Relaxed structures: CuBC4N4

In CuBC4N4, one Cu atom in 4 was replaced by Ti or W. All runs used one cell of 40 atoms, in which the atoms and the lattice relaxed.

Ti substituting for Cu in CuBC4N4 (P-43m), 1 in 4, spin-polarized, relaxed in r2SCAN:
{"group": "I-43m", "cell": {"a": 10.84}, "sites": [["B", "8c", 0.2458, 0.2458, 0.2458], ["C", "8c", 0.1702, 0.1702, 0.8298], ["C", "24g", 0.1618, 0.1618, 0.3311], ["Cu", "6b", 0, 0, 0.5], ["N", "8c", 0.1081, 0.1081, 0.8919], ["N", "24g", 0.1019, 0.1019, 0.3955], ["Ti", "2a", 0, 0, 0]]}

Ti substituting for Cu in CuBC4N4 (P-43m), 1 in 4, spin-polarized, relaxed in PBEsol (doubtful):
{"group": "I-43m", "cell": {"a": 10.793}, "sites": [["B", "8c", 0.2472, 0.2472, 0.2472], ["C", "8c", 0.1689, 0.1689, 0.8311], ["C", "24g", 0.1626, 0.1626, 0.3323], ["Cu", "6b", 0, 0, 0.5], ["N", "8c", 0.1059, 0.1059, 0.8941], ["N", "24g", 0.1016, 0.1016, 0.3965], ["Ti", "2a", 0, 0, 0]]}

Ti substituting for Cu in CuBC4N4 (P-43m), 1 in 4, spin-polarized, relaxed in r2SCAN+rVV10:
{"group": "I-43m", "cell": {"a": 10.81}, "sites": [["B", "8c", 0.2457, 0.2457, 0.2457], ["C", "8c", 0.1703, 0.1703, 0.8297], ["C", "24g", 0.1616, 0.1616, 0.3311], ["Cu", "6b", 0, 0, 0.5], ["N", "8c", 0.108, 0.108, 0.892], ["N", "24g", 0.1017, 0.1017, 0.3958], ["Ti", "2a", 0, 0, 0]]}

W substituting for Cu in CuBC4N4 (P-43m), 1 in 4, spin-polarized, relaxed in r2SCAN:
{"group": "I-43m", "cell": {"a": 10.796}, "sites": [["B", "8c", 0.2492, 0.2492, 0.2492], ["C", "8c", 0.1669, 0.1669, 0.8331], ["C", "24g", 0.164, 0.164, 0.3335], ["Cu", "6b", 0, 0, 0.5], ["N", "8c", 0.104, 0.104, 0.896], ["N", "24g", 0.1028, 0.1028, 0.3963], ["W", "2a", 0, 0, 0]]}

W substituting for Cu in CuBC4N4 (P-43m), 1 in 4, spin-polarized, relaxed in PBEsol:
{"group": "I-43m", "cell": {"a": 10.767}, "sites": [["B", "8c", 0.2489, 0.2489, 0.2489], ["C", "8c", 0.1671, 0.1671, 0.8329], ["C", "24g", 0.1637, 0.1637, 0.3334], ["Cu", "6b", 0, 0, 0.5], ["N", "8c", 0.1036, 0.1036, 0.8964], ["N", "24g", 0.1021, 0.1021, 0.3969], ["W", "2a", 0, 0, 0]]}

W substituting for Cu in CuBC4N4 (P-43m), 1 in 4, spin-polarized, relaxed in r2SCAN+rVV10:
{"group": "I-43m", "cell": {"a": 10.767}, "sites": [["B", "8c", 0.2489, 0.2489, 0.2489], ["C", "8c", 0.1671, 0.1671, 0.8329], ["C", "24g", 0.1637, 0.1637, 0.3333], ["Cu", "6b", 0, 0, 0.5], ["N", "8c", 0.104, 0.104, 0.896], ["N", "24g", 0.1025, 0.1025, 0.3964], ["W", "2a", 0, 0, 0]]}
